Relaxed structures: RuAsP

One point defect at a time was put into RuAsP: As vacancy; Ru-on-As antisite; As-on-Ru antisite (next to 2 As and 4 P). The perfect cell has 24 atoms. Its lattice was held, and the atoms relaxed.

A neutral As vacancy in RuAsP (P2/m), 24-atom cell, relaxed in r2SCAN:
23
Lattice="-5.2777 5.9035 -0.0106 -5.2777 -5.9035 -0.0106 5.0872 0 6.0667" pbc="T T T"
Ru -5.277 -2.942 -0.004
Ru -5.327 0 0.015
Ru 0.025 0 0.044
Ru -5.277 2.942 -0.004
P -3.544 -1.468 0.742
P -3.544 1.468 0.742
P -3.513 -4.384 0.772
P -3.513 4.384 0.772
As -1.11 0 2.122
As -0.957 -2.952 2.223
As -6.27 0 2.188
As -0.957 2.952 2.223
Ru -2.666 -4.357 2.982
Ru -2.666 4.357 2.982
Ru -2.714 -1.452 3.054
Ru -2.714 1.452 3.054
As -4.486 -3.086 3.836
As -4.5 0 3.833
As -4.486 3.086 3.836
P -1.942 -4.44 5.257
P -1.958 -1.495 5.317
P -1.958 1.495 5.317
P -1.942 4.44 5.257

A neutral As vacancy in RuAsP (P2/m), 24-atom cell, relaxed in PBEsol:
23
Lattice="-5.2668 5.8328 -0.0008 -5.2668 -5.8328 -0.0008 5.0655 0 6.0216" pbc="T T T"
Ru -5.266 -2.908 0.006
Ru -5.309 0 0.01
Ru 0.024 0 0.036
Ru -5.266 2.908 0.006
P -3.508 -4.336 0.782
P -3.532 -1.449 0.757
P -3.532 1.449 0.757
P -3.508 4.336 0.782
As -1.091 0 2.115
As -0.964 -2.925 2.201
As -6.252 0 2.161
As -0.964 2.925 2.201
Ru -2.677 -4.325 2.974
Ru -2.715 -1.44 3.042
Ru -2.715 1.44 3.042
Ru -2.677 4.325 2.974
As -4.483 -3.057 3.835
As -4.495 0 3.829
As -4.483 3.057 3.835
P -1.952 -4.391 5.224
P -1.952 4.391 5.224
P -1.967 -1.48 5.284
P -1.967 1.48 5.284

A neutral Ru-on-As antisite in RuAsP (P2/m), 24-atom cell, spin-polarized, relaxed in r2SCAN:
24
Lattice="-5.2777 5.9035 -0.0106 -5.2777 -5.9035 -0.0106 5.0872 0 6.0667" pbc="T T T"
Ru -5.269 -2.945 -0.01
Ru -10.544 0 -0.021
Ru -5.269 2.945 -0.01
P -3.512 -4.433 0.757
P -3.517 -1.498 0.772
P -3.517 1.498 0.772
P -3.512 4.433 0.757
As -0.981 -2.949 2.189
As -6.199 0 2.211
As -0.992 0 2.229
As -0.981 2.949 2.189
Ru -2.696 -4.454 3.019
Ru -2.756 -1.508 3.035
Ru -2.756 1.508 3.035
Ru -2.696 4.454 3.019
As -4.514 -3.074 3.815
As -4.474 0 3.844
Ru 0.653 0 3.821
As -4.514 3.074 3.815
P -1.932 -4.452 5.293
P -1.951 -1.499 5.298
P -1.951 1.499 5.298
P -1.932 4.452 5.293
Ru -0.173 0 6.046

A neutral Ru-on-As antisite in RuAsP (P2/m), 24-atom cell, spin-polarized, relaxed in PBEsol:
24
Lattice="-5.2668 5.8328 -0.0008 -5.2668 -5.8328 -0.0008 5.0655 0 6.0216" pbc="T T T"
Ru -5.256 -2.913 0.004
Ru -10.518 0 0.008
Ru -5.256 2.913 0.004
P -3.499 -4.38 0.773
P -3.507 -1.484 0.785
P -3.507 1.484 0.785
P -3.499 4.38 0.773
As -0.987 -2.914 2.164
As -6.178 0 2.189
As -1.019 0 2.206
As -0.987 2.914 2.164
Ru -2.684 -4.414 3.013
Ru -2.766 -1.497 3.027
Ru -2.766 1.497 3.027
Ru -2.684 4.414 3.013
As -4.518 -3.073 3.813
As -4.47 0 3.849
Ru 0.63 0 3.774
As -4.518 3.073 3.813
P -1.935 -4.401 5.261
P -1.961 -1.485 5.262
P -1.961 1.485 5.262
P -1.935 4.401 5.261
Ru -0.17 0 5.988

A neutral As-on-Ru antisite (next to 2 As and 4 P) in RuAsP (P2/m), 24-atom cell, relaxed in r2SCAN:
{"group": "C2/m", "cell": {"a": 10.555, "b": 11.807, "c": 7.917, "beta": 130.1}, "sites": [["As", "2a", 0, 0, 0], ["As", "4i", 0.2202, 0.5, 0.611], ["As", "4i", 0.2315, 0, 0.6411], ["As", "8j", 0.2338, 0.249, 0.6366], ["P", "8j", 0.1072, 0.3745, 0.8759], ["P", "8j", 0.1102, 0.1356, 0.8734], ["Ru", "2b", 0, 0.5, 0], ["Ru", "4g", 0, 0.2576, 0], ["Ru", "4h", 0, 0.127, 0.5], ["Ru", "4h", 0, 0.3743, 0.5]]}

A neutral As-on-Ru antisite (next to 2 As and 4 P) in RuAsP (P2/m), 24-atom cell, relaxed in PBEsol:
{"group": "C2/m", "cell": {"a": 10.534, "b": 11.666, "c": 7.869, "beta": 130.08}, "sites": [["As", "2a", 0, 0, 0], ["As", "4i", 0.221, 0.5, 0.6115], ["As", "4i", 0.2321, 0, 0.6438], ["As", "8j", 0.2347, 0.2498, 0.6384], ["P", "8j", 0.1054, 0.3737, 0.8734], ["P", "8j", 0.112, 0.1363, 0.8719], ["Ru", "2b", 0, 0.5, 0], ["Ru", "4g", 0, 0.2544, 0], ["Ru", "4h", 0, 0.1274, 0.5], ["Ru", "4h", 0, 0.3742, 0.5]]}
